Relaxed structures: BaMnFeP2

The outermost plane of Mn on both faces of a (100) film of BaMnFeP2 was replaced by V, Co or Hf. The film has 20 atoms in its cell. They relaxed, at the in-plane lattice that an earlier step gave it.

A (100) film of BaMnFeP2, about 8 Å thick, spin-polarized, relaxed in PBEsol:
20
Lattice="3.7907 0 0 0 12.1406 0 0 0 18.6857" pbc="T T F"
P 1.895 2.261 6.323
P 1.895 9.673 6.393
Ba 1.895 6.208 6.559
Mn 0 3.294 6.686
Fe 0 8.817 6.951
Ba 0 12.1 7.728
Fe 1.895 3.271 8.344
P 0 4.449 8.598
Mn 1.895 8.94 8.551
P 0 7.761 8.849
P 1.895 1.69 9.837
Mn 0 2.869 10.135
P 1.895 10.519 10.087
Fe 0 9.342 10.342
Ba 1.895 6.03 10.958
Fe 1.895 2.747 11.735
Mn 1.895 9.364 12
Ba 0 0.138 12.126
P 0 3.603 12.292
P 0 8.331 12.363

A (100) film of BaMnFeP2, about 8 Å thick, spin-polarized, relaxed in r2SCAN (doubtful):
20
Lattice="3.7907 0 0 0 12.1406 0 0 0 18.6857" pbc="T T F"
P 1.895 1.98 6.048
Mn 0 3.209 6.248
P 1.895 9.753 6.305
Ba 1.895 6.331 6.501
Fe 0 8.973 6.945
Ba 0 12.114 7.739
Fe 1.895 3.111 8.102
P 0 4.449 8.244
Mn 1.895 9.09 8.592
P 0 7.763 8.814
P 1.895 1.693 9.872
Mn 0 3.019 10.093
P 1.895 10.519 10.442
Fe 0 9.181 10.583
Ba 1.895 6.044 10.947
Fe 1.895 2.903 11.741
Ba 0 0.261 12.185
P 0 3.683 12.381
Mn 1.895 9.28 12.437
P 0 8.05 12.637

A (100) film of BaMnFeP2, about 8 Å thick, with V for the outermost Mn, spin-polarized, relaxed in PBEsol:
20
Lattice="3.7907 0 0 0 12.1406 0 0 0 19.0415" pbc="T T F"
P 1.895 2.073 6.481
V 0 3.317 6.625
P 1.895 9.66 6.576
Ba 1.895 6.314 6.717
Fe 0 8.952 7.224
Ba 0 12.086 8.007
Fe 1.895 3.221 8.461
P 0 4.423 8.633
Mn 1.895 8.967 8.782
P 0 7.759 9.031
P 1.895 1.689 10.011
Mn 0 2.897 10.259
P 1.895 10.493 10.408
Fe 0 9.292 10.581
Ba 1.895 6.016 11.035
Fe 1.895 2.882 11.818
Ba 0 0.244 12.325
V 1.895 9.387 12.417
P 0 3.59 12.465
P 0 8.144 12.56

A (100) film of BaMnFeP2, about 8 Å thick, with V for the outermost Mn, spin-polarized, relaxed in r2SCAN (doubtful):
20
Lattice="3.7907 0 0 0 12.1406 0 0 0 19.0415" pbc="T T F"
P 1.895 2.079 6.418
V 0 3.343 6.532
P 1.895 9.704 6.484
Ba 1.895 6.289 6.588
Fe 0 8.976 7.155
Ba 0 12.09 7.988
Fe 1.895 3.153 8.489
P 0 4.446 8.539
Mn 1.895 9.016 8.773
P 0 7.679 8.916
P 1.895 1.608 10.125
Mn 0 2.945 10.269
P 1.895 10.516 10.502
Fe 0 9.223 10.553
Ba 1.895 6.02 11.054
Fe 1.895 2.905 11.886
Ba 0 0.219 12.453
V 1.895 9.413 12.509
P 0 3.634 12.558
P 0 8.149 12.624

A (100) film of BaMnFeP2, about 8 Å thick, with Co for the outermost Mn, spin-polarized, relaxed in PBEsol:
20
Lattice="3.7907 0 0 0 12.1406 0 0 0 19.0415" pbc="T T F"
P 1.895 9.78 6.449
P 1.895 2.545 6.691
Ba 1.895 5.884 6.711
Fe 0 8.867 6.954
Co 0 3.37 7.12
Ba 0 0.046 7.886
Mn 1.895 8.854 8.52
Fe 1.895 3.235 8.797
P 0 7.682 8.801
P 0 4.37 8.992
P 1.895 10.44 10.049
P 1.895 1.612 10.24
Fe 0 9.305 10.244
Mn 0 2.784 10.522
Ba 1.895 6.116 11.156
Co 1.895 9.44 11.921
Fe 1.895 2.797 12.087
Ba 0 11.954 12.33
P 0 8.615 12.35
P 0 3.71 12.592

A (100) film of BaMnFeP2, about 8 Å thick, with Co for the outermost Mn, spin-polarized, relaxed in r2SCAN (doubtful):
20
Lattice="3.7907 0 0 0 12.1406 0 0 0 19.0415" pbc="T T F"
P 1.895 9.774 6.339
P 1.895 2.531 6.617
Ba 1.895 5.883 6.578
Fe 0 8.886 6.889
Co 0 3.339 7.12
Ba 0 0.037 7.812
Mn 1.895 8.93 8.529
P 0 7.586 8.681
Fe 1.895 3.195 8.832
P 0 4.472 8.907
P 1.895 10.543 10.134
Fe 0 9.265 10.209
P 1.895 1.515 10.36
Mn 0 2.86 10.513
Ba 1.895 6.108 11.229
Co 1.895 9.409 11.921
Fe 1.895 2.815 12.152
P 0 8.602 12.425
Ba 0 11.953 12.463
P 0 3.703 12.703
